Relaxed structures: Ga5Al3Sb8

In Ga5Al3Sb8, a fraction x of the Sb atoms was replaced by As. Every composition used one cell of 16 atoms with 8 of these sites, and the atoms and the lattice relaxed.

Ga5Al3Sb8 (Amm2), relaxed in HSE06:
{"group": "Amm2", "cell": {"a": 4.35, "b": 17.4, "c": 12.302}, "sites": [["Al", "2b", 0.5, 0, 0.626], ["Al", "4d", 0, 0.1252, 0.3746], ["Ga", "2b", 0.5, 0, 0.1241], ["Ga", "4d", 0, 0.1251, 0.8754], ["Ga", "4e", 0.5, 0.2499, 0.625], ["Sb", "2a", 0, 0, 0.249], ["Sb", "2a", 0, 0, 0.7513], ["Sb", "4d", 0, 0.2495, 0.7496], ["Sb", "4e", 0.5, 0.1251, 0.5001], ["Sb", "4e", 0.5, 0.1252, 0.0001]]}

Ga5Al3Sb7As (Pm), relaxed in PBEsol:
{"group": "Pm", "cell": {"a": 10.51, "b": 4.303, "c": 10.511, "beta": 109.52}, "sites": [["Al", "1a", 0.5008, 0, 0.7511], ["Al", "1a", 0.7496, 0, 0.5053], ["Al", "1b", 0.3692, 0.5, 0.3695], ["As", "1b", 0.8754, 0.5, 0.1265], ["Ga", "1a", 0.2545, 0, 0.9979], ["Ga", "1a", 0.9864, 0, 0.2371], ["Ga", "1b", 0.1212, 0.5, 0.6205], ["Ga", "1b", 0.6394, 0.5, 0.1267], ["Ga", "1b", 0.8783, 0.5, 0.8914], ["Sb", "1a", 0.2404, 0, 0.2431], ["Sb", "1a", 0.5083, 0, 0.0049], ["Sb", "1a", 0.7557, 0, 0.7605], ["Sb", "1a", 0.9967, 0, 0.4929], ["Sb", "1b", 0.1256, 0.5, 0.8744], ["Sb", "1b", 0.3736, 0.5, 0.6238], ["Sb", "1b", 0.6247, 0.5, 0.3745]]}

Ga5Al3Sb7As (Pm), relaxed in r2SCAN:
{"group": "Pm", "cell": {"a": 10.546, "b": 4.315, "c": 10.548, "beta": 109.51}, "sites": [["Al", "1a", 0.5007, 0, 0.7512], ["Al", "1a", 0.7498, 0, 0.505], ["Al", "1b", 0.3694, 0.5, 0.3698], ["As", "1b", 0.8752, 0.5, 0.1261], ["Ga", "1a", 0.2543, 0, 0.9982], ["Ga", "1a", 0.9868, 0, 0.2373], ["Ga", "1b", 0.1216, 0.5, 0.6207], ["Ga", "1b", 0.6393, 0.5, 0.1267], ["Ga", "1b", 0.878, 0.5, 0.891], ["Sb", "1a", 0.2409, 0, 0.2435], ["Sb", "1a", 0.5081, 0, 0.0045], ["Sb", "1a", 0.7552, 0, 0.7599], ["Sb", "1a", 0.9968, 0, 0.493], ["Sb", "1b", 0.1255, 0.5, 0.8745], ["Sb", "1b", 0.3738, 0.5, 0.6239], ["Sb", "1b", 0.6248, 0.5, 0.3747]]}

Ga5Al3Sb4As4 (Amm2), relaxed in PBEsol:
{"group": "Amm2", "cell": {"a": 4.176, "b": 16.678, "c": 11.792}, "sites": [["Al", "2b", 0.5, 0, 0.6161], ["Al", "4d", 0, 0.125, 0.3848], ["As", "4e", 0.5, 0.1252, 0.9996], ["As", "4e", 0.5, 0.1253, 0.5001], ["Ga", "2b", 0.5, 0, 0.1154], ["Ga", "4d", 0, 0.1252, 0.8836], ["Ga", "4e", 0.5, 0.2497, 0.1166], ["Sb", "2a", 0, 0, 0.2487], ["Sb", "2a", 0, 0, 0.7512], ["Sb", "4d", 0, 0.25, 0.7496]]}

Ga5Al3Sb2As6 (Amm2), relaxed in PBEsol:
{"group": "Amm2", "cell": {"a": 4.093, "b": 16.356, "c": 11.536}, "sites": [["Al", "2b", 0.5, 0, 0.6303], ["Al", "4d", 0, 0.1178, 0.38], ["As", "2a", 0, 0, 0.2491], ["As", "2a", 0, 0, 0.7507], ["As", "4e", 0.5, 0.1207, 0.5004], ["As", "4e", 0.5, 0.1214, 0.9997], ["Ga", "2b", 0.5, 0, 0.1282], ["Ga", "4d", 0, 0.1187, 0.8792], ["Ga", "4e", 0.5, 0.2499, 0.6118], ["Sb", "4d", 0, 0.2499, 0.2498]]}

Ga5Al3Sb2As6 (Amm2), relaxed in r2SCAN:
{"group": "Amm2", "cell": {"a": 4.098, "b": 16.388, "c": 11.56}, "sites": [["Al", "2b", 0.5, 0, 0.6301], ["Al", "4d", 0, 0.1179, 0.38], ["As", "2a", 0, 0, 0.2497], ["As", "2a", 0, 0, 0.7504], ["As", "4e", 0.5, 0.1206, 0.5002], ["As", "4e", 0.5, 0.1213, 0.9998], ["Ga", "2b", 0.5, 0, 0.1284], ["Ga", "4d", 0, 0.1186, 0.879], ["Ga", "4e", 0.5, 0.2498, 0.6118], ["Sb", "4d", 0, 0.2499, 0.2497]]}

Ga5Al3As8 (Amm2), relaxed in HSE06:
{"group": "Amm2", "cell": {"a": 4.019, "b": 16.075, "c": 11.364}, "sites": [["Al", "2b", 0.5, 0, 0.6252], ["Al", "4d", 0, 0.1251, 0.3751], ["As", "2a", 0, 0, 0.2504], ["As", "2a", 0, 0, 0.7497], ["As", "4d", 0, 0.2499, 0.2501], ["As", "4e", 0.5, 0.1248, 0.4997], ["As", "4e", 0.5, 0.125, 0], ["Ga", "2b", 0.5, 0, 0.1249], ["Ga", "4d", 0, 0.1249, 0.875], ["Ga", "4e", 0.5, 0.2499, 0.625]]}
